Cubic MgZnAl4O8 from first principles

MgZnAl4O8 was modelled from MgZnGa4O8 (F-43m; itself made from MgAl2O4 by substitution) by replacing Ga by Al.

The geometry is from PBEsol (Quantum ESPRESSO, 50 Ry cutoff) under symmetry constraints. Values from the machine-learned potential SevenNet-0+D3(BJ) follow a separate relaxation.

Computing times, on virtual CPUs of a shared server
Method | k-points | One run
PBEsol (Quantum ESPRESSO) | 5×5×5 | 2.8 min on 1 CPU
SevenNet-0+D3(BJ) | n/a | 1.2 s on 1 CPU
One run is the wall time to compute the 14-atom cell from scratch, at fixed geometry with those k-points, plus any analysis of its bands, orbitals and charges, which differs between methods.

Property | Method and value
Band gap (eV) | PBEsol gives 4.43
Formation energy (eV/atom) | PBEsol gives −2.879, SevenNet-0+D3(BJ) gives −2.915
Volume per atom (Å³) | PBEsol gives 9.50, SevenNet-0+D3(BJ) gives 9.55
Bulk modulus (GPa) | SevenNet-0+D3(BJ) gives 189
Harmonic-mean electron mass (m_e) | PBEsol gives 0.360

In PBEsol the gap is direct; the valence edge is mainly O p; the conduction edge is mainly O s, Zn s and Al s.

At 0 K, SevenNet-0+D3(BJ) finds no imaginary vibration at the zone centre.

data_MgZnAl4O8
_symmetry_space_group_name_H-M 'F-43m'
_symmetry_Int_Tables_number 216
_cell_length_a 8.103
_cell_length_b 8.103
_cell_length_c 8.103
_cell_angle_alpha 90
_cell_angle_beta 90
_cell_angle_gamma 90
loop_
_atom_site_label
_atom_site_fract_x
_atom_site_fract_y
_atom_site_fract_z
O1 0.1389 0.1389 0.6389
O2 0.1115 0.1115 0.1115
Mg1 0.25 0.25 0.25
Zn1 0 0 0.5
Al1 0.1243 0.1243 0.8757

Mg has 4 O at 1.94 Å; Al has 6 O at 1.92 to 1.93 Å; Zn has 4 O at 1.95 Å.